Relaxed structures: ZnMoO4

In ZnMoO4, one Zn atom in 4 was replaced by Mn, Ru or Sn. All runs used one cell of 24 atoms, in which the atoms and the lattice relaxed.

Mn substituting for Zn in ZnMoO4 (P2/c), 1 in 4, spin-polarized, relaxed in r2SCAN:
24
Lattice="-4.68 0 -4.8847 4.7068 0 -4.8925 -4.6934 -5.7372 0.0039" pbc="T T T"
Mo -2.323 -3.949 -8.553
Zn 0.026 -1.081 -8.578
O -5.818 -5.038 -7.818
O -1.302 -2.252 -7.626
O -3.342 -3.469 -7.042
O 1.163 -0.704 -6.878
Mn -4.677 -4.716 -6.107
Mo -2.323 -1.783 -6.114
O 3.558 -0.708 -5.363
O -1.129 -0.704 -5.344
O -6.011 -3.469 -5.172
O -1.316 -3.472 -5.185
O -3.354 -2.264 -4.6
O 1.336 -2.252 -4.596
O -8.226 -5.02 -4.426
O -3.535 -5.038 -4.395
Mo -2.337 -3.944 -3.665
Zn 0.007 -1.081 -3.643
O -5.834 -5.02 -2.896
O -1.32 -2.264 -2.729
O -3.357 -3.472 -2.144
O 1.155 -0.708 -1.974
Zn -4.69 -4.654 -1.218
Mo -2.35 -1.783 -1.215

Mn substituting for Zn in ZnMoO4 (P2/c), 1 in 4, spin-polarized, relaxed in PBEsol:
24
Lattice="-4.6483 0 -4.8747 4.6792 0 -4.8866 -4.6638 -5.7005 0.006" pbc="T T T"
Zn 0.032 -1.053 -8.558
Mo -2.305 -3.914 -8.538
O -5.76 -4.993 -7.788
O -1.293 -2.247 -7.629
O -3.332 -3.468 -7.004
O 1.145 -0.684 -6.848
Mn -4.644 -4.707 -6.095
Mo -2.305 -1.788 -6.105
O -1.107 -0.684 -5.354
O 3.547 -0.705 -5.353
O -5.957 -3.468 -5.186
O -1.299 -3.443 -5.186
O -3.326 -2.245 -4.576
O 1.332 -2.247 -4.573
O -8.18 -4.995 -4.413
O -3.529 -4.993 -4.402
Mo -2.32 -3.898 -3.658
Zn 0.007 -1.053 -3.644
O -5.788 -4.995 -2.89
O -1.315 -2.245 -2.74
O -3.342 -3.443 -2.129
O 1.14 -0.705 -1.974
Zn -4.66 -4.645 -1.214
Mo -2.336 -1.788 -1.21

Mn substituting for Zn in ZnMoO4 (P2/c), 1 in 4, spin-polarized, relaxed in r2SCAN+rVV10:
24
Lattice="-4.6639 0 -4.8769 4.6855 0 -4.8798 -4.6747 -5.7044 0.0014" pbc="T T T"
Zn 0.021 -1.067 -8.561
Mo -2.318 -3.928 -8.536
O -5.796 -5.018 -7.803
O -1.296 -2.242 -7.614
O -3.339 -3.448 -7.025
O 1.152 -0.691 -6.863
Mn -4.661 -4.693 -6.097
Mo -2.317 -1.772 -6.102
O -1.125 -0.691 -5.333
O 3.544 -0.695 -5.349
O -5.984 -3.448 -5.168
O -1.308 -3.449 -5.177
O -3.347 -2.254 -4.59
O 1.323 -2.242 -4.582
O -8.198 -5.001 -4.421
O -3.526 -5.018 -4.39
Mo -2.329 -3.922 -3.658
Zn 0.006 -1.067 -3.635
O -5.81 -5.001 -2.892
O -1.311 -2.254 -2.726
O -3.351 -3.449 -2.139
O 1.147 -0.695 -1.97
Zn -4.672 -4.636 -1.218
Mo -2.342 -1.772 -1.214

Mn substituting for Zn in ZnMoO4 (P2/c), 1 in 4, spin-polarized, relaxed in HSE06:
24
Lattice="-4.6982 0 -4.8533 4.757 0 -4.8915 -4.7276 -5.7908 0.0191" pbc="T T T"
Zn 0.055 -1.148 -8.551
Mo -2.312 -3.977 -8.517
O -5.86 -5.065 -7.787
O -1.297 -2.275 -7.578
O -3.32 -3.479 -7.031
O 1.214 -0.744 -6.863
Mn -4.691 -4.718 -6.071
Mo -2.321 -1.804 -6.085
O 3.583 -0.744 -5.359
O -1.14 -0.744 -5.318
O -6.061 -3.479 -5.111
O -1.328 -3.499 -5.15
O -3.351 -2.297 -4.592
O 1.37 -2.275 -4.603
O -3.522 -5.065 -4.355
O -8.255 -5.034 -4.383
Mo -2.342 -3.981 -3.645
Zn 0.019 -1.148 -3.63
O -5.884 -5.034 -2.868
O -1.333 -2.297 -2.698
O -3.356 -3.499 -2.14
O 1.188 -0.744 -1.969
Zn -4.72 -4.636 -1.199
Mo -2.363 -1.804 -1.204

Ru substituting for Zn in ZnMoO4 (P2/c), 1 in 4, relaxed in r2SCAN:
24
Lattice="-4.6676 0 -4.9302 4.6265 0 -4.8751 -4.6471 -5.7166 -0.0275" pbc="T T T"
Mo -2.36 -3.933 -8.593
Zn -0.051 -1.052 -8.586
O -5.816 -4.965 -7.796
O -1.357 -2.25 -7.664
O -3.393 -3.479 -7.035
O 1.13 -0.653 -6.849
Ru -4.673 -4.882 -6.156
Mo -2.379 -1.803 -6.136
O -1.182 -0.653 -5.407
O -5.952 -3.479 -5.277
O 3.498 -0.701 -5.348
O -1.318 -3.445 -5.22
O -3.355 -2.244 -4.593
O 1.305 -2.25 -4.592
O -8.188 -5.015 -4.461
O -3.53 -4.965 -4.516
Mo -2.339 -3.907 -3.691
Zn 0 -1.052 -3.67
O -5.785 -5.015 -2.975
O -1.323 -2.244 -2.788
O -3.36 -3.445 -2.161
O 1.118 -0.701 -1.979
Zn -4.652 -4.664 -1.253
Mo -2.299 -1.803 -1.246

Ru substituting for Zn in ZnMoO4 (P2/c), 1 in 4, relaxed in PBEsol:
24
Lattice="-4.6375 0 -4.9308 4.607 0 -4.8856 -4.6222 -5.6822 -0.0226" pbc="T T T"
Mo -2.338 -3.89 -8.601
Zn -0.047 -1.03 -8.597
O -5.767 -4.922 -7.775
O -1.344 -2.241 -7.682
O -3.373 -3.476 -7.018
O 1.127 -0.632 -6.833
Ru -4.641 -4.852 -6.158
Mo -2.358 -1.814 -6.133
O 3.493 -0.702 -5.364
O -1.165 -0.632 -5.437
O -5.909 -3.476 -5.298
O -1.298 -3.423 -5.233
O -3.332 -2.231 -4.577
O 1.306 -2.241 -4.589
O -3.516 -4.922 -4.54
O -8.152 -4.988 -4.442
Mo -2.323 -3.864 -3.692
Zn 0.009 -1.03 -3.674
O -5.737 -4.988 -2.988
O -1.313 -2.231 -2.808
O -3.347 -3.423 -2.152
O 1.106 -0.702 -1.976
Mo -2.287 -1.814 -1.252
Zn -4.626 -4.662 -1.25

Ru substituting for Zn in ZnMoO4 (P2/c), 1 in 4, relaxed in r2SCAN+rVV10:
24
Lattice="-4.652 0 -4.9225 4.6034 0 -4.8603 -4.6277 -5.695 -0.0311" pbc="T T T"
Mo -2.356 -3.918 -8.576
Zn -0.06 -1.041 -8.567
O -5.795 -4.954 -7.781
O -1.354 -2.244 -7.65
O -3.392 -3.461 -7.019
O 1.12 -0.649 -6.841
Ru -4.658 -4.863 -6.145
Mo -2.376 -1.796 -6.122
O -1.181 -0.649 -5.388
O -5.924 -3.461 -5.272
O 3.479 -0.688 -5.331
O -1.312 -3.431 -5.212
O -3.353 -2.24 -4.584
O 1.293 -2.244 -4.579
O -8.158 -5.002 -4.459
O -3.522 -4.954 -4.51
Mo -2.332 -3.894 -3.684
Zn -0.001 -1.041 -3.662
O -5.762 -5.002 -2.972
O -1.311 -2.24 -2.785
O -3.352 -3.431 -2.156
O 1.112 -0.688 -1.975
Zn -4.634 -4.653 -1.254
Mo -2.288 -1.796 -1.246

Ru substituting for Zn in ZnMoO4 (P2/c), 1 in 4, relaxed in HSE06:
24
Lattice="-4.6843 0 -4.8953 4.6619 0 -4.8586 -4.6731 -5.7404 -0.0184" pbc="T T T"
Mo -2.356 -3.95 -8.544
Zn -0.025 -1.093 -8.529
O -5.856 -4.969 -7.761
O -1.359 -2.264 -7.612
O -3.374 -3.486 -7.01
O 1.163 -0.678 -6.801
Ru -4.687 -4.903 -6.115
Mo -2.382 -1.805 -6.105
O -1.191 -0.678 -5.391
O 3.519 -0.728 -5.328
O -6 -3.486 -5.219
O -1.328 -3.448 -5.176
O -3.348 -2.251 -4.579
O 1.331 -2.264 -4.58
O -3.518 -4.969 -4.468
O -8.208 -5.015 -4.421
Mo -2.345 -3.923 -3.667
Zn -0.003 -1.093 -3.663
O -5.828 -5.015 -2.95
O -1.342 -2.251 -2.755
O -3.362 -3.448 -2.158
O 1.137 -0.728 -1.969
Zn -4.676 -4.634 -1.238
Mo -2.308 -1.805 -1.228

Sn substituting for Zn in ZnMoO4 (P2/c), 1 in 4, relaxed in r2SCAN:
24
Lattice="-4.6692 0 -4.926 4.7565 0 -4.9909 -4.7129 -5.7108 0.0325" pbc="T T T"
Mo -2.28 -3.911 -8.661
Zn 0.046 -1.073 -8.728
O -5.771 -5.053 -7.908
O -1.297 -2.249 -7.712
O -3.353 -3.463 -7.103
O 1.182 -0.684 -7.007
Sn -4.658 -4.753 -6.166
Mo -2.304 -1.797 -6.184
O 3.617 -0.701 -5.501
O -1.073 -0.684 -5.389
O -5.964 -3.463 -5.228
O -1.297 -3.451 -5.249
O 1.407 -2.249 -4.684
O -3.356 -2.268 -4.647
O -3.545 -5.053 -4.423
O -8.248 -4.963 -4.435
Mo -2.324 -3.843 -3.703
Zn 0.063 -1.073 -3.668
O -5.825 -4.963 -2.905
O -1.291 -2.268 -2.758
O -3.351 -3.451 -2.156
O 1.161 -0.701 -1.969
Zn -4.702 -4.618 -1.207
Mo -2.343 -1.797 -1.221

Sn substituting for Zn in ZnMoO4 (P2/c), 1 in 4, relaxed in PBEsol:
24
Lattice="-4.6763 0 -4.9129 4.782 0 -4.9949 -4.7291 -5.7112 0.041" pbc="T T T"
Zn 0.07 -1.079 -8.747
Mo -2.272 -3.889 -8.649
O -5.779 -5.053 -7.947
O -1.274 -2.229 -7.71
O -3.326 -3.427 -7.116
O 1.209 -0.716 -7.025
Sn -4.663 -4.727 -6.151
Mo -2.285 -1.807 -6.175
O 3.635 -0.704 -5.517
O -1.077 -0.716 -5.359
O -1.314 -3.468 -5.268
O -6 -3.427 -5.187
O 1.406 -2.229 -4.675
O -3.364 -2.288 -4.642
O -3.547 -5.053 -4.355
O -8.265 -4.953 -4.413
Mo -2.325 -3.847 -3.695
Zn 0.062 -1.079 -3.638
O -5.843 -4.953 -2.895
O -1.286 -2.288 -2.748
O -3.336 -3.468 -2.122
O 1.173 -0.704 -1.955
Zn -4.716 -4.624 -1.197
Mo -2.365 -1.807 -1.215

Sn substituting for Zn in ZnMoO4 (P2/c), 1 in 4, relaxed in r2SCAN+rVV10:
24
Lattice="-4.6535 0 -4.9158 4.7358 0 -4.9761 -4.6947 -5.6855 0.0301" pbc="T T T"
Zn 0.039 -1.065 -8.705
Mo -2.275 -3.897 -8.64
O -5.756 -5.04 -7.884
O -1.291 -2.244 -7.695
O -3.348 -3.442 -7.086
O 1.174 -0.675 -6.994
Sn -4.643 -4.731 -6.152
Mo -2.299 -1.786 -6.17
O 3.602 -0.688 -5.483
O -1.071 -0.675 -5.371
O -5.939 -3.442 -5.218
O -1.288 -3.432 -5.237
O 1.393 -2.244 -4.67
O -3.352 -2.26 -4.638
O -8.222 -4.953 -4.427
O -3.531 -5.04 -4.42
Mo -2.316 -3.827 -3.694
Zn 0.064 -1.065 -3.66
O -5.801 -4.953 -2.901
O -1.281 -2.26 -2.751
O -3.345 -3.432 -2.152
O 1.154 -0.688 -1.966
Zn -4.684 -4.602 -1.206
Mo -2.334 -1.786 -1.219
